Relaxed structures: Hf7Nb13MoW7C21

A second Mo atom was put on Nb sites at different distances from the first, in Mo-doped HfNb2WC3. All runs used one cell of 49 atoms, in which the atoms and the lattice relaxed.

Hf7Nb13MoW7C21 (R3), relaxed in r2SCAN:
{"group": "R3", "cell": {"a": 8.304, "c": 30.543}, "sites": [["C", "3a", 0, 0, 0.2446], ["C", "3a", 0, 0, 0.7553], ["C", "3a", 0, 0, 0.9976], ["C", "9b", 0.0472, 0.8094, 0.6641], ["C", "9b", 0.0479, 0.8098, 0.4218], ["C", "9b", 0.0486, 0.8099, 0.9112], ["C", "9b", 0.1423, 0.4276, 0.2446], ["C", "9b", 0.1429, 0.4285, 0.9973], ["C", "9b", 0.144, 0.43, 0.7555], ["Hf", "3a", 0, 0, 0.3769], ["Hf", "9b", 0.0475, 0.8097, 0.0436], ["Hf", "9b", 0.1419, 0.4288, 0.3772], ["Mo", "3a", 0, 0, 0.1277], ["Nb", "3a", 0, 0, 0.6215], ["Nb", "9b", 0.0477, 0.8094, 0.288], ["Nb", "9b", 0.048, 0.808, 0.7951], ["Nb", "9b", 0.1425, 0.4284, 0.6214], ["Nb", "9b", 0.1435, 0.4264, 0.1284], ["W", "3a", 0, 0, 0.8761], ["W", "9b", 0.048, 0.8095, 0.543], ["W", "9b", 0.1443, 0.4308, 0.8755]]}

Hf7Nb13MoW7C21 (R3), relaxed in PBEsol:
{"group": "R3", "cell": {"a": 8.253, "c": 30.325}, "sites": [["C", "3a", 0, 0, 0.0025], ["C", "3a", 0, 0, 0.2444], ["C", "3a", 0, 0, 0.7554], ["C", "9b", 0.0474, 0.2364, 0.9109], ["C", "9b", 0.0477, 0.2382, 0.6694], ["C", "9b", 0.048, 0.2391, 0.4222], ["C", "9b", 0.1427, 0.7138, 0.0026], ["C", "9b", 0.1432, 0.7146, 0.2445], ["C", "9b", 0.1432, 0.7153, 0.7556], ["Hf", "3a", 0, 0, 0.6233], ["Hf", "9b", 0.0464, 0.238, 0.2896], ["Hf", "9b", 0.143, 0.7142, 0.6232], ["Mo", "3a", 0, 0, 0.8723], ["Nb", "3a", 0, 0, 0.3785], ["Nb", "9b", 0.0476, 0.2383, 0.0452], ["Nb", "9b", 0.05, 0.2399, 0.5382], ["Nb", "9b", 0.1414, 0.7146, 0.8715], ["Nb", "9b", 0.1428, 0.7144, 0.3786], ["W", "3a", 0, 0, 0.1241], ["W", "9b", 0.0469, 0.2358, 0.7913], ["W", "9b", 0.1429, 0.7147, 0.1239]]}

Hf7Nb13MoW7C21 (R3), relaxed in r2SCAN+SOC:
{"group": "R3", "cell": {"a": 8.301, "c": 30.535}, "sites": [["C", "3a", 0, 0, 0.0024], ["C", "3a", 0, 0, 0.2447], ["C", "3a", 0, 0, 0.7554], ["C", "9b", 0.0474, 0.2367, 0.9113], ["C", "9b", 0.0478, 0.2382, 0.6693], ["C", "9b", 0.048, 0.239, 0.4221], ["C", "9b", 0.1427, 0.7139, 0.0025], ["C", "9b", 0.1432, 0.7146, 0.2449], ["C", "9b", 0.1433, 0.7153, 0.7554], ["Hf", "3a", 0, 0, 0.6231], ["Hf", "9b", 0.0465, 0.2379, 0.2895], ["Hf", "9b", 0.1431, 0.7142, 0.6231], ["Mo", "3a", 0, 0, 0.8723], ["Nb", "3a", 0, 0, 0.3785], ["Nb", "9b", 0.0475, 0.2383, 0.0452], ["Nb", "9b", 0.0505, 0.2403, 0.5382], ["Nb", "9b", 0.1413, 0.7147, 0.8715], ["Nb", "9b", 0.1428, 0.7144, 0.3786], ["W", "3a", 0, 0, 0.124], ["W", "9b", 0.0469, 0.2359, 0.7912], ["W", "9b", 0.1428, 0.7146, 0.1237]]}

Hf7Nb12Mo2W7C21 (P1), close pair, relaxed in r2SCAN:
49
Lattice="-6.264 5.4237 -0.0001 1.5658 8.1353 -0.0015 -1.5648 4.5212 -10.1754" pbc="T T T"
Hf -1.558 6.323 -8.835
Hf -6.263 9.044 -8.838
Hf -3.131 9.042 -8.844
Hf -4.705 11.75 -8.835
Hf -1.572 11.752 -8.834
Hf -6.26 14.473 -8.836
Hf -3.123 14.467 -8.828
C -3.121 5.421 -7.459
C -4.693 8.148 -7.464
C -1.563 8.139 -7.476
C -6.263 10.835 -7.454
C -3.143 10.843 -7.468
C -0.001 10.86 -7.467
C -4.696 13.565 -7.467
Mo -1.555 4.519 -6.269
Mo -4.709 9.941 -6.269
Nb -3.114 7.239 -6.246
Nb -1.578 9.955 -6.246
Nb -6.259 12.64 -6.244
Nb -3.132 12.645 -6.246
Nb -4.696 15.405 -6.245
W -1.57 2.728 -3.799
W -3.116 5.416 -3.805
W 0.001 5.406 -3.823
W -4.702 8.149 -3.799
W -1.564 8.132 -3.776
W -3.147 10.838 -3.799
W -4.697 13.557 -3.785
C -1.561 4.523 -2.713
C -6.266 7.235 -2.714
C -3.138 7.225 -2.714
C 0.002 7.216 -2.714
C -4.705 9.945 -2.713
C -1.568 9.948 -2.712
C -3.125 12.653 -2.717
Nb -3.136 3.612 -1.386
Nb 0 3.612 -1.388
Nb -4.697 6.327 -1.386
Nb -1.565 6.328 -1.387
Nb -3.131 9.038 -1.386
Nb -0.001 9.04 -1.384
Nb -4.7 11.751 -1.388
C -1.562 2.71 -0.081
C -3.133 5.424 -0.077
C -0.001 5.424 -0.085
C -4.698 8.137 -0.081
C -1.569 8.136 -0.078
C -3.129 10.847 -0.082
C -4.701 13.556 -0.075

Hf7Nb12Mo2W7C21 (P1), close pair, relaxed in PBEsol:
49
Lattice="-6.2249 5.3899 0.0006 1.5562 8.0848 -0.0003 -1.5551 4.4917 -10.1055" pbc="T T T"
Hf -1.548 6.282 -8.776
Hf -6.224 8.985 -8.779
Hf -3.112 8.984 -8.785
Hf -4.676 11.676 -8.775
Hf -1.563 11.677 -8.775
Hf -6.221 14.382 -8.777
Hf -3.103 14.376 -8.769
C -3.1 5.384 -7.396
C -4.663 8.097 -7.403
C -1.552 8.087 -7.415
C -6.225 10.765 -7.391
C -3.126 10.773 -7.405
C -0.001 10.793 -7.404
C -4.667 13.479 -7.407
Mo -1.545 4.488 -6.227
Nb -3.097 7.193 -6.201
Mo -4.679 9.877 -6.226
Nb -1.567 9.89 -6.201
Nb -6.221 12.563 -6.198
Nb -3.112 12.566 -6.2
Nb -4.667 15.302 -6.2
W -1.559 2.711 -3.779
W -3.097 5.383 -3.784
W 0 5.372 -3.802
W -4.671 8.098 -3.778
W -1.554 8.083 -3.756
W -3.128 10.771 -3.778
W -4.668 13.475 -3.761
C -1.551 4.495 -2.696
C -6.227 7.192 -2.697
C -3.118 7.181 -2.698
C 0.003 7.172 -2.698
C -4.676 9.883 -2.695
C -1.558 9.887 -2.696
C -3.106 12.574 -2.699
Nb -3.114 3.59 -1.375
Nb 0 3.591 -1.376
Nb -4.668 6.288 -1.374
Nb -1.556 6.289 -1.375
Nb -3.112 8.982 -1.374
Nb -0.001 8.983 -1.373
Nb -4.669 11.678 -1.375
C -1.552 2.693 -0.081
C -3.114 5.39 -0.078
C -0.001 5.39 -0.085
C -4.669 8.087 -0.081
C -1.56 8.085 -0.077
C -3.109 10.78 -0.081
C -4.671 13.472 -0.075

Hf7Nb12Mo2W7C21 (P1), middle pair, relaxed in r2SCAN:
49
Lattice="-6.2732 5.4324 -0.0009 1.5683 8.1485 -0.0035 -1.5663 4.531 -10.1685" pbc="T T T"
Hf -1.566 6.34 -8.837
Hf -6.27 9.06 -8.834
Hf -3.135 9.06 -8.843
Hf -4.71 11.772 -8.834
Hf -1.566 11.774 -8.842
Hf -6.27 14.5 -8.829
Hf -3.129 14.481 -8.83
C -3.124 5.431 -7.46
C -4.699 8.15 -7.475
C -1.566 8.156 -7.471
C -6.281 10.865 -7.462
C -3.137 10.869 -7.482
C 0.004 10.883 -7.469
C -4.705 13.586 -7.472
Mo -1.566 4.534 -6.269
Nb -3.115 7.238 -6.246
Nb -4.714 9.953 -6.246
Nb -1.564 9.99 -6.246
Nb -6.285 12.672 -6.247
Nb -3.127 12.673 -6.247
Nb -4.701 15.411 -6.245
W -1.575 2.724 -3.784
W -3.105 5.433 -3.782
W -0.031 5.432 -3.782
W -1.565 8.13 -3.76
W -4.711 8.151 -3.763
W -3.14 10.866 -3.774
W -4.698 13.58 -3.772
C -1.569 4.52 -2.715
C -6.281 7.243 -2.704
C -3.142 7.239 -2.72
C 0.008 7.239 -2.72
C -4.716 9.967 -2.707
C -1.568 9.957 -2.708
C -3.125 12.679 -2.71
Nb -3.137 3.628 -1.38
Nb 0 3.629 -1.38
Nb -4.695 6.333 -1.379
Mo -1.568 6.339 -1.439
Nb -3.131 9.048 -1.381
Nb -0.008 9.05 -1.38
Nb -4.714 11.765 -1.381
C -1.568 2.716 -0.084
C -3.119 5.443 -0.103
C -0.018 5.445 -0.104
C -1.571 8.125 -0.102
C -4.705 8.151 -0.082
C -3.134 10.864 -0.089
C -4.705 13.58 -0.08

Hf7Nb12Mo2W7C21 (P1), middle pair, relaxed in PBEsol:
49
Lattice="-6.2324 5.3971 -0.0004 1.5582 8.0957 -0.0025 -1.5564 4.5004 -10.1019" pbc="T T T"
Hf -1.556 6.298 -8.78
Hf -6.227 9 -8.78
Hf -3.115 8.999 -8.786
Hf -4.681 11.695 -8.777
Hf -1.555 11.697 -8.784
Hf -6.231 14.407 -8.775
Hf -3.109 14.384 -8.776
C -3.103 5.393 -7.402
C -4.668 8.095 -7.417
C -1.556 8.102 -7.413
C -6.242 10.792 -7.403
C -3.117 10.796 -7.424
C 0.005 10.813 -7.409
C -4.675 13.496 -7.413
Mo -1.556 4.503 -6.228
Nb -3.099 7.19 -6.203
Nb -4.682 9.888 -6.204
Nb -1.555 9.919 -6.204
Nb -6.243 12.59 -6.204
Nb -3.107 12.589 -6.204
Nb -4.671 15.308 -6.203
W -1.563 2.71 -3.765
W -3.087 5.397 -3.763
W -0.029 5.396 -3.763
W -3.119 10.796 -3.755
W -4.671 13.492 -3.751
W -4.677 8.096 -3.744
W -1.556 8.081 -3.742
C -1.558 4.494 -2.692
C -6.24 7.197 -2.689
C -3.118 7.191 -2.699
C 0.005 7.19 -2.699
C -4.685 9.902 -2.692
C -1.557 9.894 -2.692
C -3.105 12.597 -2.694
Nb -3.115 3.602 -1.371
Nb -0.001 3.604 -1.37
Nb -4.667 6.295 -1.369
Mo -1.558 6.298 -1.416
Nb -3.113 8.991 -1.372
Nb -0.006 8.991 -1.37
Nb -4.68 11.691 -1.372
C -1.558 2.698 -0.085
C -3.096 5.409 -0.104
C -0.021 5.411 -0.104
C -4.675 8.099 -0.082
C -1.561 8.069 -0.102
C -3.113 10.793 -0.089
C -4.674 13.493 -0.081

Hf7Nb12Mo2W7C21 (R3), far pair, relaxed in r2SCAN:
{"group": "R3", "cell": {"a": 8.3, "c": 30.49}, "sites": [["C", "3a", 0, 0, 0.2448], ["C", "3a", 0, 0, 0.7551], ["C", "3a", 0, 0, 0.9974], ["C", "9b", 0.0467, 0.8116, 0.6635], ["C", "9b", 0.0477, 0.8094, 0.9113], ["C", "9b", 0.0479, 0.81, 0.4218], ["C", "9b", 0.1412, 0.4264, 0.2442], ["C", "9b", 0.1428, 0.4284, 0.9973], ["C", "9b", 0.1439, 0.4301, 0.7553], ["Hf", "3a", 0, 0, 0.3769], ["Hf", "9b", 0.0472, 0.8094, 0.0438], ["Hf", "9b", 0.142, 0.4289, 0.3772], ["Mo", "3a", 0, 0, 0.128], ["Mo", "3a", 0, 0, 0.6197], ["Nb", "9b", 0.0481, 0.8085, 0.2881], ["Nb", "9b", 0.0486, 0.8086, 0.7954], ["Nb", "9b", 0.1426, 0.4275, 0.6215], ["Nb", "9b", 0.1437, 0.427, 0.1286], ["W", "3a", 0, 0, 0.8761], ["W", "9b", 0.0472, 0.8114, 0.5435], ["W", "9b", 0.1454, 0.4306, 0.8759]]}

Hf7Nb12Mo2W7C21 (R3), far pair, relaxed in PBEsol:
{"group": "R3", "cell": {"a": 8.245, "c": 30.295}, "sites": [["C", "3a", 0, 0, 0.0027], ["C", "3a", 0, 0, 0.2446], ["C", "3a", 0, 0, 0.7552], ["C", "9b", 0.047, 0.2363, 0.911], ["C", "9b", 0.0478, 0.2383, 0.6694], ["C", "9b", 0.0481, 0.2398, 0.4223], ["C", "9b", 0.1428, 0.7145, 0.7555], ["C", "9b", 0.1433, 0.7147, 0.2446], ["C", "9b", 0.1453, 0.7132, 0.0033], ["Hf", "3a", 0, 0, 0.6232], ["Hf", "9b", 0.0464, 0.2379, 0.2895], ["Hf", "9b", 0.1424, 0.7137, 0.623], ["Mo", "3a", 0, 0, 0.38], ["Mo", "3a", 0, 0, 0.8721], ["Nb", "9b", 0.0482, 0.239, 0.0452], ["Nb", "9b", 0.0497, 0.2395, 0.538], ["Nb", "9b", 0.142, 0.7151, 0.8713], ["Nb", "9b", 0.1422, 0.7148, 0.3785], ["W", "3a", 0, 0, 0.124], ["W", "9b", 0.0477, 0.236, 0.7909], ["W", "9b", 0.1446, 0.7141, 0.1234]]}

Hf7Nb12Mo2W7C21 (R3), far pair, relaxed in r2SCAN+SOC:
{"group": "R3", "cell": {"a": 8.295, "c": 30.496}, "sites": [["C", "3a", 0, 0, 0.2448], ["C", "3a", 0, 0, 0.755], ["C", "3a", 0, 0, 0.9974], ["C", "9b", 0.0467, 0.8116, 0.6635], ["C", "9b", 0.0477, 0.8094, 0.9113], ["C", "9b", 0.0479, 0.81, 0.4217], ["C", "9b", 0.1413, 0.4265, 0.2443], ["C", "9b", 0.1428, 0.4284, 0.9973], ["C", "9b", 0.1438, 0.4301, 0.7552], ["Hf", "3a", 0, 0, 0.3769], ["Hf", "9b", 0.0473, 0.8094, 0.0438], ["Hf", "9b", 0.142, 0.4289, 0.3772], ["Mo", "3a", 0, 0, 0.128], ["Mo", "3a", 0, 0, 0.6197], ["Nb", "9b", 0.0481, 0.8085, 0.2882], ["Nb", "9b", 0.0486, 0.8086, 0.7953], ["Nb", "9b", 0.1426, 0.4275, 0.6215], ["Nb", "9b", 0.1437, 0.4271, 0.1286], ["W", "3a", 0, 0, 0.8761], ["W", "9b", 0.0473, 0.8114, 0.5435], ["W", "9b", 0.1454, 0.4305, 0.8759]]}
